Relaxed structures: Mg2Ga

Films of Mg2Ga with (10-10) faces were cut to different thicknesses. Each has the bulk's composition, and bare surfaces. The in-plane lattice was held at the bulk's, and all atoms relaxed.

The (10-10) surface of Mg2Ga (P-62m), 6.7 Å film, relaxed in r2SCAN:
9
Lattice="7.7623 0 0 0 3.3919 0 0 0 18.0873" pbc="T T F"
Mg 2.23 0 6.523
Ga 7.759 1.696 6.829
Mg 5.035 1.696 7.031
Ga 3.978 0 9.044
Mg 6.902 0 9.044
Mg 1.762 1.696 9.044
Mg 5.035 1.696 11.056
Ga 7.759 1.696 11.258
Mg 2.23 0 11.565

The (10-10) surface of Mg2Ga (P-62m), 6.7 Å film, relaxed in PBEsol:
9
Lattice="7.772 0 0 0 3.3745 0 0 0 18.0873" pbc="T T F"
Mg 2.249 0 6.503
Ga 0.001 1.687 6.82
Mg 5.037 1.687 6.99
Ga 3.991 0 9.044
Mg 6.888 0 9.044
Mg 1.752 1.687 9.044
Mg 5.037 1.687 11.098
Ga 0.001 1.687 11.268
Mg 2.249 0 11.584

The (10-10) surface of Mg2Ga (P-62m), 13.4 Å film, relaxed in r2SCAN:
18
Lattice="7.7623 0 0 0 3.3919 0 0 0 24.7744" pbc="T T F"
Mg 2.218 0 6.522
Ga 7.746 1.696 6.825
Mg 4.996 1.696 6.954
Ga 3.936 0 8.941
Mg 6.846 0 9.002
Mg 1.758 1.696 9.076
Mg 4.976 1.696 10.851
Ga 0.027 1.696 11.286
Mg 2.427 0 11.615
Mg 6.308 0 13.16
Ga 3.908 1.696 13.488
Mg 1.095 1.696 13.923
Mg 5.639 1.696 15.698
Ga 0.055 0 15.834
Mg 2.965 0 15.773
Mg 1.115 1.696 17.82
Ga 3.865 1.696 17.95
Mg 6.099 0 18.252

The (10-10) surface of Mg2Ga (P-62m), 13.4 Å film, relaxed in PBEsol:
18
Lattice="7.772 0 0 0 3.3745 0 0 0 24.7744" pbc="T T F"
Mg 2.233 0 6.499
Ga 7.757 1.687 6.808
Mg 5.003 1.687 6.916
Ga 3.944 0 8.931
Mg 6.845 0 8.991
Mg 1.748 1.687 9.064
Mg 4.987 1.687 10.861
Ga 0.024 1.687 11.287
Mg 2.433 0 11.601
Mg 6.319 0 13.173
Ga 3.91 1.687 13.488
Mg 1.101 1.687 13.914
Mg 5.634 1.687 15.71
Ga 0.058 0 15.844
Mg 2.959 0 15.783
Mg 1.117 1.687 17.859
Ga 3.871 1.687 17.967
Mg 6.119 0 18.276

The (10-10) surface of Mg2Ga (P-62m), 20.1 Å film, relaxed in r2SCAN:
27
Lattice="7.7623 0 0 0 3.3919 0 0 0 31.4616" pbc="T T F"
Mg 2.201 0 6.512
Ga 7.725 1.696 6.812
Mg 4.98 1.696 6.946
Ga 3.928 0 8.938
Mg 6.838 0 8.996
Mg 1.748 1.696 9.055
Mg 4.972 1.696 10.849
Ga 0.021 1.696 11.259
Mg 2.435 0 11.573
Mg 6.295 0 13.157
Ga 3.905 1.696 13.476
Mg 1.101 1.696 13.866
Ga 0.014 0 15.731
Mg 2.976 0 15.731
Mg 5.621 1.696 15.731
Mg 1.101 1.696 17.595
Ga 3.905 1.696 17.986
Mg 6.295 0 18.305
Mg 2.435 0 19.889
Ga 0.021 1.696 20.202
Mg 4.972 1.696 20.613
Mg 1.748 1.696 22.407
Ga 3.928 0 22.524
Mg 6.838 0 22.466
Mg 4.98 1.696 24.516
Ga 7.725 1.696 24.65
Mg 2.201 0 24.95

The (10-10) surface of Mg2Ga (P-62m), 20.1 Å film, relaxed in PBEsol:
27
Lattice="7.772 0 0 0 3.3745 0 0 0 31.4616" pbc="T T F"
Mg 2.217 0 6.485
Ga 7.736 1.687 6.791
Mg 4.987 1.687 6.906
Ga 3.936 0 8.923
Mg 6.838 0 8.981
Mg 1.739 1.687 9.038
Mg 4.983 1.687 10.85
Ga 0.019 1.687 11.252
Mg 2.439 0 11.558
Mg 6.307 0 13.161
Ga 3.909 1.687 13.47
Mg 1.107 1.687 13.853
Ga 0.014 0 15.731
Mg 2.971 0 15.731
Mg 5.616 1.687 15.731
Mg 1.107 1.687 17.609
Ga 3.909 1.687 17.992
Mg 6.307 0 18.301
Mg 2.439 0 19.904
Ga 0.019 1.687 20.209
Mg 4.983 1.687 20.611
Mg 1.739 1.687 22.424
Ga 3.936 0 22.539
Mg 6.838 0 22.481
Mg 4.987 1.687 24.556
Ga 7.736 1.687 24.67
Mg 2.217 0 24.977
